Relaxed structures: Sr2PdCuAs2

Films of Sr2PdCuAs2 with (11-20) faces were cut to different thicknesses. Each has the bulk's composition, and bare surfaces. The in-plane lattice was held at the bulk's, and all atoms relaxed.

Sr2PdCuAs2 (P-6m2), relaxed in PBEsol:
{"group": "P-6m2", "cell": {"a": 4.224, "c": 8.715}, "sites": [["As", "1d", "1/3", "2/3", 0.5], ["As", "1e", "2/3", "1/3", 0], ["Cu", "1f", "2/3", "1/3", 0.5], ["Pd", "1c", "1/3", "2/3", 0], ["Sr", "2g", 0, 0, 0.249]]}

Sr2PdCuAs2 (P-6m2), relaxed in r2SCAN+rVV10:
{"group": "P-6m2", "cell": {"a": 4.248, "c": 8.732}, "sites": [["As", "1d", "1/3", "2/3", 0.5], ["As", "1e", "2/3", "1/3", 0], ["Cu", "1f", "2/3", "1/3", 0.5], ["Pd", "1c", "1/3", "2/3", 0], ["Sr", "2g", 0, 0, 0.2492]]}

The (11-20) surface of Sr2PdCuAs2 (P-6m2), 4.2 Å film, relaxed in r2SCAN:
12
Lattice="8.801 0 0 0 7.3828 0 0 0 15.1125" pbc="T T F"
As 4.4 1.315 6.528
Pd 0 1.076 6.562
Sr 2.182 3.66 6.584
Sr 6.619 3.66 6.584
As 0 6.028 6.554
Cu 4.4 6.409 6.769
Cu 4.4 2.717 8.344
Sr 2.182 7.352 8.528
Sr 6.619 7.352 8.528
As 0 2.336 8.558
Pd 0 4.768 8.55
As 4.4 5.006 8.585

The (11-20) surface of Sr2PdCuAs2 (P-6m2), 4.2 Å film, relaxed in PBEsol:
12
Lattice="8.7144 0 0 0 7.3157 0 0 0 15.1125" pbc="T T F"
As 0 6.266 6.184
As 4.357 1.177 6.524
Sr 2.138 3.537 6.554
Sr 6.577 3.537 6.554
Cu 4.357 6.231 6.793
Pd 0 1.2 6.998
Pd 0 4.858 8.115
Cu 4.357 2.573 8.32
As 4.357 4.835 8.588
Sr 2.138 7.195 8.559
Sr 6.577 7.195 8.559
As 0 2.608 8.928

The (11-20) surface of Sr2PdCuAs2 (P-6m2), 4.2 Å film, relaxed in r2SCAN+rVV10:
12
Lattice="8.7315 0 0 0 7.3574 0 0 0 15.1125" pbc="T T F"
As 4.366 1.299 6.523
As 0 6.019 6.536
Pd 0 1.089 6.575
Sr 2.164 3.647 6.574
Sr 6.568 3.647 6.574
Cu 4.366 6.372 6.768
Cu 4.366 2.693 8.344
Pd 0 4.768 8.537
Sr 2.164 7.326 8.538
Sr 6.568 7.326 8.538
As 0 2.34 8.576
As 4.366 4.978 8.59

The (11-20) surface of Sr2PdCuAs2 (P-6m2), 6.3 Å film, relaxed in r2SCAN:
18
Lattice="8.801 0 0 0 7.3828 0 0 0 17.225" pbc="T T F"
As 4.4 1.371 6.425
As 0 6.009 6.435
Sr 2.216 3.62 6.534
Sr 6.585 3.62 6.534
Pd 0 1.079 6.644
Cu 4.4 6.495 6.937
Sr 2.127 0.04 8.612
Sr 6.674 0.04 8.612
Cu 4.4 2.339 8.612
As 0 2.498 8.612
As 4.4 4.812 8.612
Pd 0 4.947 8.612
Cu 4.4 6.495 10.288
Pd 0 1.079 10.581
Sr 2.216 3.62 10.691
Sr 6.585 3.62 10.691
As 4.4 1.371 10.8
As 0 6.009 10.79

The (11-20) surface of Sr2PdCuAs2 (P-6m2), 6.3 Å film, relaxed in PBEsol:
18
Lattice="8.7144 0 0 0 7.3157 0 0 0 17.225" pbc="T T F"
As 4.357 1.348 6.433
As 0 5.97 6.427
Sr 2.181 3.582 6.549
Sr 6.534 3.582 6.549
Pd 0 1.076 6.662
Cu 4.357 6.414 6.949
Sr 2.102 0.046 8.612
Sr 6.613 0.046 8.612
Cu 4.357 2.302 8.612
As 0 2.506 8.612
As 4.357 4.741 8.612
Pd 0 4.942 8.612
Cu 4.357 6.414 10.276
Pd 0 1.076 10.563
Sr 2.181 3.582 10.676
Sr 6.534 3.582 10.676
As 4.357 1.348 10.792
As 0 5.97 10.798

The (11-20) surface of Sr2PdCuAs2 (P-6m2), 6.3 Å film, relaxed in r2SCAN+rVV10:
18
Lattice="8.7315 0 0 0 7.3574 0 0 0 17.225" pbc="T T F"
As 4.366 1.356 6.428
As 0 5.994 6.429
Sr 2.195 3.61 6.528
Sr 6.536 3.61 6.528
Pd 0 1.085 6.646
Cu 4.366 6.456 6.933
Sr 2.111 0.041 8.612
Sr 6.62 0.041 8.612
Cu 4.366 2.325 8.612
As 0 2.502 8.612
As 4.366 4.785 8.612
Pd 0 4.945 8.612
Cu 4.366 6.456 10.292
Pd 0 1.085 10.579
Sr 2.195 3.61 10.697
Sr 6.536 3.61 10.697
As 4.366 1.356 10.797
As 0 5.994 10.796

The (11-20) surface of Sr2PdCuAs2 (P-6m2), 8.4 Å film, relaxed in r2SCAN:
24
Lattice="8.801 0 0 0 7.3828 0 0 0 19.3375" pbc="T T F"
As 0 6.073 6.329
Sr 2.2 3.614 6.548
Sr 6.601 3.614 6.548
As 4.4 1.371 6.56
Pd 0 1.116 6.652
Cu 4.4 6.443 6.824
Pd 0 4.929 8.474
Sr 2.161 0.011 8.562
Sr 6.64 0.011 8.562
As 4.4 4.865 8.557
As 0 2.449 8.687
Cu 4.4 2.418 8.699
Cu 4.4 6.11 10.638
As 0 6.141 10.651
As 4.4 1.174 10.78
Sr 2.161 3.702 10.776
Sr 6.64 3.702 10.776
Pd 0 1.238 10.863
Cu 4.4 2.752 12.514
Pd 0 4.807 12.685
As 4.4 5.062 12.777
Sr 2.2 7.305 12.79
Sr 6.601 7.305 12.79
As 0 2.381 13.009

The (11-20) surface of Sr2PdCuAs2 (P-6m2), 8.4 Å film, relaxed in PBEsol:
24
Lattice="8.7144 0 0 0 7.3157 0 0 0 19.3375" pbc="T T F"
As 0 6.031 6.34
As 4.357 1.352 6.571
Sr 2.173 3.579 6.578
Sr 6.541 3.579 6.578
Pd 0 1.112 6.69
Cu 4.357 6.368 6.836
Pd 0 4.898 8.479
Sr 2.146 0.012 8.576
Sr 6.569 0.012 8.576
As 4.357 4.808 8.572
As 0 2.44 8.702
Cu 4.357 2.389 8.704
Cu 4.357 6.047 10.633
As 0 6.098 10.635
As 4.357 1.15 10.766
Sr 2.146 3.669 10.761
Sr 6.569 3.669 10.761
Pd 0 1.24 10.859
Cu 4.357 2.71 12.501
Pd 0 4.769 12.648
As 4.357 5.01 12.766
Sr 2.173 7.237 12.76
Sr 6.541 7.237 12.76
As 0 2.373 12.997

The (11-20) surface of Sr2PdCuAs2 (P-6m2), 8.4 Å film, relaxed in r2SCAN+rVV10:
24
Lattice="8.7315 0 0 0 7.3574 0 0 0 19.3375" pbc="T T F"
As 0 6.057 6.33
Sr 2.18 3.603 6.544
Sr 6.551 3.603 6.544
As 4.366 1.359 6.563
Pd 0 1.12 6.657
Cu 4.366 6.409 6.824
Pd 0 4.918 8.477
Sr 2.145 0.011 8.57
Sr 6.586 0.011 8.57
As 4.366 4.843 8.563
As 0 2.446 8.689
Cu 4.366 2.407 8.699
As 0 6.124 10.648
Cu 4.366 6.086 10.638
As 4.366 1.164 10.774
Sr 2.145 3.69 10.768
Sr 6.586 3.69 10.768
Pd 0 1.24 10.86
Cu 4.366 2.73 12.513
Pd 0 4.799 12.68
As 4.366 5.037 12.774
Sr 2.18 7.282 12.793
Sr 6.551 7.282 12.793
As 0 2.378 13.007
